Tetragonal Nb5Ru from first principles

Nb5Ru was built from Ta5Ru (P4/mmm) by replacing Ta by Nb.

We optimised the atoms and lattice with plane-wave r2SCAN in our DFT code, keeping the symmetry. For comparison we relaxed it with PBEsol (our DFT code).

Computing times, on virtual CPUs of a shared AMD EPYC server
Method | k-points | One run
r2SCAN (our DFT code) | 11×11×4 | 30 s on 1 CPU
PBEsol (our DFT code) | 11×11×4 | 16 s on 1 CPU
r2SCAN+SOC (our DFT code) | 11×11×4 | 1.7 min on 1 CPU
OFR2 (VASP) | 11×11×4 | not given
HSE06 (our DFT code) | 9×9×3 | 33 s on 4 CPUs
HSE03 (our DFT code) | 9×9×3 | 29 s on 4 CPUs
One run is the wall time to compute the 6-atom cell from scratch, at fixed geometry with those k-points, plus any analysis of its bands, orbitals and charges, which differs between methods.

The plasma energy is the unscreened one, from the bands' slopes on the Fermi surface, which was sampled on a fine grid of its own, and not on the k-mesh. It is not the plasmon's energy, which is shifted by transitions between bands. Among metals that have been measured, Drude fits to optical data mostly come within 10% of such values for simple and noble metals. They are up to about 40% lower for transition metals and their compounds, and lower still for strongly correlated ones. The mean over directions is a root mean square. The resistivity is only the part that phonons cause in a perfect, ordered crystal, by the Boltzmann equation with harmonic phonons and no thermal expansion. In tests, half of 74 compounds measured 1.1 to 2 times r2SCAN's value, or 1.2 to 2.1 times PBEsol's, in part from their defects. A quarter measured more, carbides often several times as much, and a few about a third less than was computed. The mean over directions is the inverse of the mean conductivity, and is near a polycrystal's value.

Method | Formation energy (eV/atom) | Volume per atom (Å³) | Resistivity from phonons at 300 K (mean over directions), in μΩ cm | Drude plasma energy (mean over directions), in eV
r2SCAN | −0.160 | 17.20 | 13.3 | 6.43
PBEsol | −0.134 | 16.78 | 11.4 | 6.49

It has no band gap in r2SCAN, and the states at the Fermi level are mainly Nb d. It has none in HSE06 or HSE03 either.

At 0 K, r2SCAN finds no imaginary vibration in a supercell of 192 atoms.

The crystal is tetragonal, P4/mmm (No. 123), with a = 3.239 Å, c = 9.835 Å. Its sites are Ru 1d (1/2, 1/2, 1/2); Nb 1a (0, 0, 0), 2g (0, 0, 0.340), 2h (1/2, 1/2, 0.169).